Relaxed structures: LaScO2S

In LaScO2S, every La atom was replaced by Y or Lu. Each began in the structure of LaScO2S, and the atoms and the lattice relaxed within its symmetry.

LaScO2S (P4mm), relaxed in PBEsol (our DFT code):
{"group": "P4mm", "cell": {"a": 3.933, "c": 5.78}, "sites": [["La", "1a", 0, 0, 0.9979], ["O", "2c", 0, 0.5, 0.2392], ["S", "1b", 0.5, 0.5, 0.7803], ["Sc", "1b", 0.5, 0.5, 0.3494]]}

LaScO2S (P4mm), relaxed in WC (GPAW):
{"group": "P4mm", "cell": {"a": 3.937, "c": 5.777}, "sites": [["La", "1a", 0, 0, 0.9973], ["O", "2c", 0, 0.5, 0.2396], ["S", "1b", 0.5, 0.5, 0.7802], ["Sc", "1b", 0.5, 0.5, 0.3493]]}

YScO2S (P4mm), relaxed in PBEsol (our DFT code):
{"group": "P4mm", "cell": {"a": 3.792, "c": 5.786}, "sites": [["O", "2c", 0, 0.5, 0.228], ["S", "1b", 0.5, 0.5, 0.7845], ["Sc", "1b", 0.5, 0.5, 0.3542], ["Y", "1a", 0, 0, 0.0114]]}

YScO2S (P4mm), relaxed in WC (GPAW):
{"group": "P4mm", "cell": {"a": 3.79, "c": 5.783}, "sites": [["O", "2c", 0, 0.5, 0.2276], ["S", "1b", 0.5, 0.5, 0.7844], ["Sc", "1b", 0.5, 0.5, 0.3546], ["Y", "1a", 0, 0, 0.0118]]}

LuScO2S (P4mm), relaxed in PBEsol (our DFT code):
{"group": "P4mm", "cell": {"a": 3.748, "c": 5.782}, "sites": [["Lu", "1a", 0, 0, 0.0144], ["O", "2c", 0, 0.5, 0.2245], ["S", "1b", 0.5, 0.5, 0.7862], ["Sc", "1b", 0.5, 0.5, 0.3565]]}

LuScO2S (P4mm), relaxed in WC (GPAW):
{"group": "P4mm", "cell": {"a": 3.752, "c": 5.78}, "sites": [["Lu", "1a", 0, 0, 0.0138], ["O", "2c", 0, 0.5, 0.2248], ["S", "1b", 0.5, 0.5, 0.786], ["Sc", "1b", 0.5, 0.5, 0.3566]]}

LuScO2S (P4mm), held on the lattice of LaScO2S, relaxed in r2SCAN (our DFT code):
{"group": "P4mm", "cell": {"a": 3.963, "c": 5.85}, "sites": [["Lu", "1a", 0, 0, 0.0295], ["O", "2c", 0, 0.5, 0.2255], ["S", "1b", 0.5, 0.5, 0.7804], ["Sc", "1b", 0.5, 0.5, 0.3452]]}

LuScO2S (P4mm), held on the lattice of LaScO2S, relaxed in PBEsol (our DFT code):
{"group": "P4mm", "cell": {"a": 3.933, "c": 5.78}, "sites": [["Lu", "1a", 0, 0, 0.0267], ["O", "2c", 0, 0.5, 0.2256], ["S", "1b", 0.5, 0.5, 0.7833], ["Sc", "1b", 0.5, 0.5, 0.3447]]}

LuScO2S (P4mm), held on the lattice of LaScO2S, relaxed in WC (GPAW):
{"group": "P4mm", "cell": {"a": 3.937, "c": 5.777}, "sites": [["Lu", "1a", 0, 0, 0.0263], ["O", "2c", 0, 0.5, 0.2259], ["S", "1b", 0.5, 0.5, 0.7832], ["Sc", "1b", 0.5, 0.5, 0.3446]]}
